Relaxed structures: PbSn2O3

In PbSn2O3, every Pb atom was replaced by Mg, Ge, Sr or Cd. Each began in the structure of PbSn2O3, and the atoms and the lattice relaxed within its symmetry.

MgSn2O3 (P21/m), relaxed in PBEsol (VASP):
{"group": "P2_1/m", "cell": {"a": 5.974, "b": 3.944, "c": 9.049, "beta": 96.2}, "sites": [["Mg", "2e", 0.1007, 0.25, 0.4192], ["O", "2e", 0.0595, 0.75, 0.3987], ["O", "2e", 0.2433, 0.25, 0.2319], ["O", "2e", 0.4313, 0.75, 0.0834], ["Sn", "2e", 0.0856, 0.75, 0.1566], ["Sn", "2e", 0.4244, 0.75, 0.8401]]}

GeSn2O3 (P21/m), relaxed in PBEsol (VASP):
{"group": "P2_1/m", "cell": {"a": 5.91, "b": 3.912, "c": 8.427, "beta": 94.17}, "sites": [["Ge", "2e", 0.221, 0.25, 0.4966], ["O", "2e", 0.0957, 0.75, 0.4391], ["O", "2e", 0.2254, 0.25, 0.2614], ["O", "2e", 0.4165, 0.75, 0.0913], ["Sn", "2e", 0.0778, 0.75, 0.1753], ["Sn", "2e", 0.4218, 0.75, 0.8267]]}

CdSn2O3 (P21/m), unstable to distortion according to a learned potential, relaxed in PBEsol (VASP):
{"group": "P2_1/m", "cell": {"a": 6.246, "b": 4.101, "c": 8.258, "beta": 97.66}, "sites": [["Cd", "2e", 0.2039, 0.25, 0.5084], ["O", "2e", 0.1555, 0.75, 0.434], ["O", "2e", 0.2607, 0.25, 0.2327], ["O", "2e", 0.4495, 0.75, 0.0927], ["Sn", "2e", 0.1203, 0.75, 0.1716], ["Sn", "2e", 0.4251, 0.75, 0.8291]]}

CdSn2O3 (P21/m), held on the lattice of PbSn2O3, relaxed in PBEsol (VASP):
{"group": "P2_1/m", "cell": {"a": 6.216, "b": 3.907, "c": 9.038, "beta": 95.78}, "sites": [["Cd", "2e", 0.2075, 0.25, 0.4843], ["O", "2e", 0.1099, 0.75, 0.4049], ["O", "2e", 0.2595, 0.25, 0.2282], ["O", "2e", 0.4366, 0.75, 0.0831], ["Sn", "2e", 0.1051, 0.75, 0.1681], ["Sn", "2e", 0.4255, 0.75, 0.8411]]}
